Relaxed structures: V2MoO8

In V2MoO8, a fraction x of the V atoms was replaced by Nb. Every composition used one cell of 11 atoms with 2 of these sites, and the atoms and the lattice relaxed.

V2MoO8 (Cm), relaxed in r2SCAN (our DFT code) (doubtful: two programs disagree under PBEsol):
{"group": "Cm", "cell": {"a": 18.858, "b": 3.633, "c": 4.26, "beta": 90.01}, "sites": [["Mo", "2a", 0.189, 0, 0.802], ["O", "2a", 0.0025, 0, 0.3698], ["O", "2a", 0.0907, 0, 0.8887], ["O", "2a", 0.189, 0, 0.4058], ["O", "2a", 0.1897, 0.5, 0.9053], ["O", "2a", 0.2882, 0, 0.8849], ["O", "2a", 0.3778, 0, 0.4134], ["O", "2a", 0.3985, 0.5, 0.8834], ["O", "2a", 0.4811, 0, 0.9016], ["V", "2a", 0.0001, 0, 0.0002], ["V", "2a", 0.3789, 0, 0.7832]]}

V2MoO8 (Cm), relaxed in PBEsol (our DFT code) (doubtful: two programs disagree under PBEsol):
{"group": "Cm", "cell": {"a": 18.899, "b": 3.638, "c": 4.178, "beta": 90.1}, "sites": [["Mo", "2a", 0.189, 0, 0.1932], ["O", "2a", 0.0021, 0, 0.6241], ["O", "2a", 0.0908, 0, 0.1102], ["O", "2a", 0.1892, 0, 0.5997], ["O", "2a", 0.1897, 0.5, 0.0945], ["O", "2a", 0.2881, 0, 0.1159], ["O", "2a", 0.3781, 0, 0.5925], ["O", "2a", 0.3985, 0.5, 0.1164], ["O", "2a", 0.481, 0, 0.0986], ["V", "2a", 0.379, 0, 0.2138], ["V", "2a", 0.5, 0.5, 0.0027]]}

V2MoO8 (Cm), relaxed in HSE06 (our DFT code) (doubtful: it relaxed to a cell whose proportions differ from the given one's by over 8%):
{"group": "Cm", "cell": {"a": 18.548, "b": 3.61, "c": 4.674, "beta": 91.03}, "sites": [["Mo", "2a", 0.3115, 0.5, 0.2074], ["O", "2a", 0.0191, 0.5, 0.0929], ["O", "2a", 0.1011, 0, 0.1224], ["O", "2a", 0.1237, 0.5, 0.5517], ["O", "2a", 0.2114, 0.5, 0.1167], ["O", "2a", 0.3102, 0, 0.1051], ["O", "2a", 0.3126, 0.5, 0.5623], ["O", "2a", 0.4099, 0.5, 0.1169], ["O", "2a", 0.4946, 0.5, 0.6673], ["V", "2a", 0.121, 0.5, 0.22], ["V", "2a", 0.4995, 0.5, 0.9988]]}

NbVMoO8 (Cm), relaxed in r2SCAN (our DFT code) (doubtful: two programs disagree under PBEsol):
{"group": "Cm", "cell": {"a": 19.754, "b": 3.721, "c": 4.041, "beta": 90.62}, "sites": [["Mo", "2a", 0.1903, 0, 0.192], ["Nb", "2a", 0.0003, 0, 0.0259], ["O", "2a", 0.0044, 0, 0.5895], ["O", "2a", 0.0981, 0, 0.107], ["O", "2a", 0.1919, 0, 0.6129], ["O", "2a", 0.1944, 0.5, 0.1169], ["O", "2a", 0.2876, 0, 0.1118], ["O", "2a", 0.3758, 0, 0.5933], ["O", "2a", 0.3944, 0.5, 0.1114], ["O", "2a", 0.4751, 0, 0.0997], ["V", "2a", 0.3731, 0, 0.2011]]}

NbVMoO8 (Cm), relaxed in PBEsol (our DFT code) (doubtful: two programs disagree under PBEsol):
{"group": "Cm", "cell": {"a": 19.779, "b": 3.722, "c": 3.991, "beta": 90.6}, "sites": [["Mo", "2a", 0.1902, 0, 0.1859], ["Nb", "2a", 0, 0, 0.032], ["O", "2a", 0.0049, 0, 0.5869], ["O", "2a", 0.098, 0, 0.1066], ["O", "2a", 0.192, 0, 0.6154], ["O", "2a", 0.1943, 0.5, 0.1159], ["O", "2a", 0.2875, 0, 0.1128], ["O", "2a", 0.376, 0, 0.5973], ["O", "2a", 0.3946, 0.5, 0.1117], ["O", "2a", 0.4748, 0, 0.0988], ["V", "2a", 0.3731, 0, 0.1981]]}

NbVMoO8 (Cm), relaxed in mBEEF (VASP):
{"group": "Cm", "cell": {"a": 19.62, "b": 3.705, "c": 4.139, "beta": 90.32}, "sites": [["Mo", "2a", 0.1909, 0, 0.1948], ["Nb", "2a", 0.0014, 0, 0.0183], ["O", "2a", 0.0045, 0, 0.5996], ["O", "2a", 0.0978, 0, 0.1062], ["O", "2a", 0.1918, 0, 0.6023], ["O", "2a", 0.1935, 0.5, 0.1157], ["O", "2a", 0.2872, 0, 0.1104], ["O", "2a", 0.375, 0, 0.5906], ["O", "2a", 0.3942, 0.5, 0.1163], ["O", "2a", 0.4752, 0, 0.1011], ["V", "2a", 0.3739, 0, 0.2061]]}

NbVMoO8 (Cm), relaxed in HSE06 (our DFT code):
{"group": "Cm", "cell": {"a": 19.607, "b": 3.704, "c": 4.089, "beta": 90.52}, "sites": [["Mo", "2a", 0.1903, 0, 0.1969], ["Nb", "2a", 0.0003, 0, 0.022], ["O", "2a", 0.0043, 0, 0.5966], ["O", "2a", 0.0984, 0, 0.1083], ["O", "2a", 0.1918, 0, 0.607], ["O", "2a", 0.1946, 0.5, 0.1201], ["O", "2a", 0.2877, 0, 0.1105], ["O", "2a", 0.3749, 0, 0.5844], ["O", "2a", 0.3947, 0.5, 0.1124], ["O", "2a", 0.4753, 0, 0.1003], ["V", "2a", 0.3731, 0, 0.2031]]}

Nb2MoO8 (Cm), unstable to distortion according to a learned potential, relaxed in PBEsol (our DFT code):
{"group": "Cm", "cell": {"a": 20.449, "b": 3.773, "c": 3.964, "beta": 90.4}, "sites": [["Mo", "2a", 0.1893, 0, 0.1852], ["Nb", "2a", 0.0059, 0, 0.0405], ["Nb", "2a", 0.3732, 0, 0.1644], ["O", "2a", 0.0057, 0, 0.5899], ["O", "2a", 0.0981, 0, 0.1033], ["O", "2a", 0.1894, 0, 0.6182], ["O", "2a", 0.1894, 0.5, 0.1261], ["O", "2a", 0.2809, 0, 0.1128], ["O", "2a", 0.3741, 0, 0.6157], ["O", "2a", 0.3996, 0.5, 0.1057], ["O", "2a", 0.4798, 0, 0.0999]]}

Nb2MoO8 (Cm), unstable to distortion according to a learned potential, relaxed in mBEEF (VASP):
{"group": "Cm", "cell": {"a": 20.374, "b": 3.753, "c": 4.062, "beta": 90.41}, "sites": [["Mo", "2a", 0.1892, 0, 0.1938], ["Nb", "2a", 0.0066, 0, 0.027], ["Nb", "2a", 0.3725, 0, 0.1776], ["O", "2a", 0.0066, 0, 0.5976], ["O", "2a", 0.0983, 0, 0.1034], ["O", "2a", 0.1893, 0, 0.6103], ["O", "2a", 0.1894, 0.5, 0.1269], ["O", "2a", 0.2807, 0, 0.113], ["O", "2a", 0.3733, 0, 0.6073], ["O", "2a", 0.399, 0.5, 0.1061], ["O", "2a", 0.4805, 0, 0.0987]]}

Nb2MoO8 (Cm), unstable to distortion according to a learned potential, relaxed in HSE06 (our DFT code):
{"group": "Cm", "cell": {"a": 20.331, "b": 3.759, "c": 4.004, "beta": 90.42}, "sites": [["Mo", "2a", 0.1893, 0, 0.1921], ["Nb", "2a", 0.0061, 0, 0.0325], ["Nb", "2a", 0.373, 0, 0.1723], ["O", "2a", 0.006, 0, 0.5944], ["O", "2a", 0.0984, 0, 0.1025], ["O", "2a", 0.1894, 0, 0.6121], ["O", "2a", 0.1895, 0.5, 0.128], ["O", "2a", 0.2807, 0, 0.1116], ["O", "2a", 0.3737, 0, 0.6109], ["O", "2a", 0.3994, 0.5, 0.1056], ["O", "2a", 0.48, 0, 0.0996]]}
